Relaxed structures: MgZn3Ga2

In MgZn3Ga2, one Mg atom in 6 was replaced by Ca, In or Sn. All runs used one cell of 36 atoms, in which the atoms and the lattice relaxed.

MgZn3Ga2 (Immm), relaxed in r2SCAN:
{"group": "Immm", "cell": {"a": 4.099, "b": 7.903, "c": 12.473}, "sites": [["Ga", "4h", 0, 0.3422, 0.5], ["Ga", "4j", 0, 0.5, 0.1888], ["Mg", "4i", 0, 0, 0.1315], ["Zn", "4g", 0, 0.3422, 0], ["Zn", "8l", 0, 0.2196, 0.3156]]}

MgZn3Ga2 (Immm), relaxed in PBEsol:
{"group": "Immm", "cell": {"a": 4.082, "b": 7.885, "c": 12.446}, "sites": [["Ga", "4h", 0, 0.342, 0.5], ["Ga", "4j", 0, 0.5, 0.1886], ["Mg", "4i", 0, 0, 0.1323], ["Zn", "4g", 0, 0.3422, 0], ["Zn", "8l", 0, 0.2195, 0.3154]]}

MgZn3Ga2 (Immm), relaxed in HSE06:
{"group": "Immm", "cell": {"a": 4.155, "b": 8.015, "c": 12.601}, "sites": [["Ga", "4h", 0, 0.3437, 0.5], ["Ga", "4j", 0, 0.5, 0.1908], ["Mg", "4i", 0, 0, 0.1306], ["Zn", "4g", 0, 0.3417, 0], ["Zn", "8l", 0, 0.2176, 0.3166]]}

Ca substituting for Mg in MgZn3Ga2 (Immm), 1 in 6, relaxed in r2SCAN:
{"group": "Imm2", "cell": {"a": 7.74, "b": 12.527, "c": 12.657}, "sites": [["Ca", "2a", 0, 0, 0.1312], ["Ga", "2b", 0, 0.5, 0.3088], ["Ga", "2b", 0, 0.5, 0.6833], ["Ga", "4c", 0.1596, 0.5, 0.0045], ["Ga", "4d", 0, 0.1636, 0.314], ["Ga", "4d", 0, 0.1663, 0.6894], ["Ga", "8e", 0.1623, 0.1688, 0.9972], ["Mg", "2a", 0, 0, 0.8697], ["Mg", "4d", 0, 0.3291, 0.1292], ["Mg", "4d", 0, 0.3355, 0.8718], ["Zn", "4c", 0.1601, 0.5, 0.4937], ["Zn", "4c", 0.2149, 0, 0.6859], ["Zn", "4c", 0.2215, 0, 0.3221], ["Zn", "8e", 0.1593, 0.1654, 0.5004], ["Zn", "8e", 0.2119, 0.3317, 0.6835], ["Zn", "8e", 0.2124, 0.3316, 0.3153]]}

Ca substituting for Mg in MgZn3Ga2 (Immm), 1 in 6, relaxed in PBEsol:
{"group": "Imm2", "cell": {"a": 7.703, "b": 12.483, "c": 12.633}, "sites": [["Ca", "2a", 0, 0, 0.1312], ["Ga", "2b", 0, 0.5, 0.3094], ["Ga", "2b", 0, 0.5, 0.6834], ["Ga", "4c", 0.1604, 0.5, 0.0049], ["Ga", "4d", 0, 0.1632, 0.3134], ["Ga", "4d", 0, 0.1665, 0.6886], ["Ga", "8e", 0.1629, 0.1686, 0.9975], ["Mg", "2a", 0, 0, 0.8697], ["Mg", "4d", 0, 0.3294, 0.1299], ["Mg", "4d", 0, 0.3353, 0.8712], ["Zn", "4c", 0.1602, 0.5, 0.4944], ["Zn", "4c", 0.2144, 0, 0.6866], ["Zn", "4c", 0.2221, 0, 0.3216], ["Zn", "8e", 0.1595, 0.1655, 0.4997], ["Zn", "8e", 0.2123, 0.3314, 0.3152], ["Zn", "8e", 0.2125, 0.3319, 0.6838]]}

Ca substituting for Mg in MgZn3Ga2 (Immm), 1 in 6, relaxed in HSE06:
{"group": "Imm2", "cell": {"a": 7.838, "b": 12.698, "c": 12.806}, "sites": [["Ca", "2a", 0, 0, 0.1306], ["Ga", "2b", 0, 0.5, 0.307], ["Ga", "2b", 0, 0.5, 0.6852], ["Ga", "4c", 0.1584, 0.5, 0.0047], ["Ga", "4d", 0, 0.1633, 0.3125], ["Ga", "4d", 0, 0.1669, 0.6914], ["Ga", "8e", 0.1608, 0.1688, 0.997], ["Mg", "2a", 0, 0, 0.8709], ["Mg", "4d", 0, 0.3294, 0.1282], ["Mg", "4d", 0, 0.3354, 0.8726], ["Zn", "4c", 0.1604, 0.5, 0.4939], ["Zn", "4c", 0.2118, 0, 0.6847], ["Zn", "4c", 0.2194, 0, 0.3233], ["Zn", "8e", 0.1596, 0.1656, 0.5004], ["Zn", "8e", 0.2097, 0.3313, 0.3165], ["Zn", "8e", 0.2107, 0.332, 0.6821]]}

In substituting for Mg in MgZn3Ga2 (Immm), 1 in 6, relaxed in r2SCAN:
{"group": "Imm2", "cell": {"a": 7.966, "b": 12.293, "c": 12.565}, "sites": [["Ga", "2b", 0, 0.5, 0.2975], ["Ga", "2b", 0, 0.5, 0.6739], ["Ga", "4c", 0.1572, 0.5, 0.9941], ["Ga", "4d", 0, 0.1635, 0.6962], ["Ga", "4d", 0, 0.172, 0.3231], ["Ga", "8e", 0.1593, 0.1672, 0.0014], ["In", "2a", 0, 0, 0.1381], ["Mg", "2a", 0, 0, 0.8684], ["Mg", "4d", 0, 0.3324, 0.8668], ["Mg", "4d", 0, 0.3339, 0.1309], ["Zn", "4c", 0.1563, 0.5, 0.4808], ["Zn", "4c", 0.2201, 0, 0.6794], ["Zn", "4c", 0.229, 0, 0.31], ["Zn", "8e", 0.1573, 0.1653, 0.5115], ["Zn", "8e", 0.2187, 0.3297, 0.6863], ["Zn", "8e", 0.2216, 0.3366, 0.3157]]}

In substituting for Mg in MgZn3Ga2 (Immm), 1 in 6, relaxed in PBEsol:
{"group": "Imm2", "cell": {"a": 7.925, "b": 12.239, "c": 12.565}, "sites": [["Ga", "2b", 0, 0.5, 0.2959], ["Ga", "2b", 0, 0.5, 0.6712], ["Ga", "4c", 0.158, 0.5, 0.9938], ["Ga", "4d", 0, 0.1639, 0.6976], ["Ga", "4d", 0, 0.1702, 0.325], ["Ga", "8e", 0.1599, 0.1671, 0.001], ["In", "2a", 0, 0, 0.1376], ["Mg", "2a", 0, 0, 0.8679], ["Mg", "4d", 0, 0.3331, 0.8661], ["Mg", "4d", 0, 0.3331, 0.1311], ["Zn", "4c", 0.1565, 0.5, 0.4792], ["Zn", "4c", 0.2188, 0, 0.6789], ["Zn", "4c", 0.2288, 0, 0.3094], ["Zn", "8e", 0.1574, 0.1654, 0.5134], ["Zn", "8e", 0.2187, 0.3298, 0.6862], ["Zn", "8e", 0.2196, 0.3363, 0.3157]]}

In substituting for Mg in MgZn3Ga2 (Immm), 1 in 6, relaxed in HSE06:
{"group": "Imm2", "cell": {"a": 8.095, "b": 12.453, "c": 12.672}, "sites": [["Ga", "2b", 0, 0.5, 0.319], ["Ga", "2b", 0, 0.5, 0.6995], ["Ga", "4c", 0.1549, 0.5, 0.0029], ["Ga", "4d", 0, 0.1635, 0.3046], ["Ga", "4d", 0, 0.1718, 0.6826], ["Ga", "8e", 0.157, 0.1678, 0.9994], ["In", "2a", 0, 0, 0.8634], ["Mg", "2a", 0, 0, 0.1312], ["Mg", "4d", 0, 0.3333, 0.1324], ["Mg", "4d", 0, 0.3335, 0.8688], ["Zn", "4c", 0.1571, 0.5, 0.5129], ["Zn", "4c", 0.219, 0, 0.3194], ["Zn", "4c", 0.2255, 0, 0.6863], ["Zn", "8e", 0.1577, 0.165, 0.4927], ["Zn", "8e", 0.216, 0.3305, 0.3158], ["Zn", "8e", 0.2208, 0.3362, 0.6838]]}

Sn substituting for Mg in MgZn3Ga2 (Immm), 1 in 6, relaxed in r2SCAN:
{"group": "Imm2", "cell": {"a": 7.977, "b": 12.286, "c": 12.6}, "sites": [["Ga", "2b", 0, 0.5, 0.2971], ["Ga", "2b", 0, 0.5, 0.6735], ["Ga", "4c", 0.157, 0.5, 0.9944], ["Ga", "4d", 0, 0.1637, 0.6972], ["Ga", "4d", 0, 0.1709, 0.3256], ["Ga", "8e", 0.1596, 0.1678, 0], ["Mg", "2a", 0, 0, 0.8681], ["Mg", "4d", 0, 0.3332, 0.1305], ["Mg", "4d", 0, 0.3333, 0.8655], ["Sn", "2a", 0, 0, 0.1404], ["Zn", "4c", 0.1564, 0.5, 0.4804], ["Zn", "4c", 0.2197, 0, 0.6791], ["Zn", "4c", 0.231, 0, 0.3106], ["Zn", "8e", 0.1573, 0.165, 0.5133], ["Zn", "8e", 0.2185, 0.3303, 0.6852], ["Zn", "8e", 0.221, 0.3358, 0.3151]]}

Sn substituting for Mg in MgZn3Ga2 (Immm), 1 in 6, relaxed in PBEsol:
{"group": "Imm2", "cell": {"a": 7.93, "b": 12.237, "c": 12.596}, "sites": [["Ga", "2b", 0, 0.5, 0.2965], ["Ga", "2b", 0, 0.5, 0.6717], ["Ga", "4c", 0.1578, 0.5, 0.9944], ["Ga", "4d", 0, 0.1644, 0.6982], ["Ga", "4d", 0, 0.1686, 0.3269], ["Ga", "8e", 0.1604, 0.1682, 0.9992], ["Mg", "2a", 0, 0, 0.8676], ["Mg", "4d", 0, 0.3324, 0.1309], ["Mg", "4d", 0, 0.334, 0.8651], ["Sn", "2a", 0, 0, 0.1385], ["Zn", "4c", 0.1568, 0.5, 0.4802], ["Zn", "4c", 0.2185, 0, 0.6791], ["Zn", "4c", 0.2302, 0, 0.3103], ["Zn", "8e", 0.1573, 0.165, 0.5146], ["Zn", "8e", 0.2185, 0.3304, 0.685], ["Zn", "8e", 0.2185, 0.3353, 0.315]]}

Sn substituting for Mg in MgZn3Ga2 (Immm), 1 in 6, relaxed in HSE06:
{"group": "Imm2", "cell": {"a": 8.093, "b": 12.443, "c": 12.728}, "sites": [["Ga", "2b", 0, 0.5, 0.3195], ["Ga", "2b", 0, 0.5, 0.7001], ["Ga", "4c", 0.1549, 0.5, 0.0027], ["Ga", "4d", 0, 0.1644, 0.3034], ["Ga", "4d", 0, 0.1695, 0.6794], ["Ga", "8e", 0.1574, 0.1685, 0.0012], ["Mg", "2a", 0, 0, 0.1315], ["Mg", "4d", 0, 0.3324, 0.8695], ["Mg", "4d", 0, 0.3345, 0.1338], ["Sn", "2a", 0, 0, 0.8621], ["Zn", "4c", 0.1571, 0.5, 0.5134], ["Zn", "4c", 0.2185, 0, 0.3197], ["Zn", "4c", 0.2264, 0, 0.6855], ["Zn", "8e", 0.1576, 0.1648, 0.4905], ["Zn", "8e", 0.2166, 0.3315, 0.317], ["Zn", "8e", 0.2195, 0.3349, 0.6844]]}
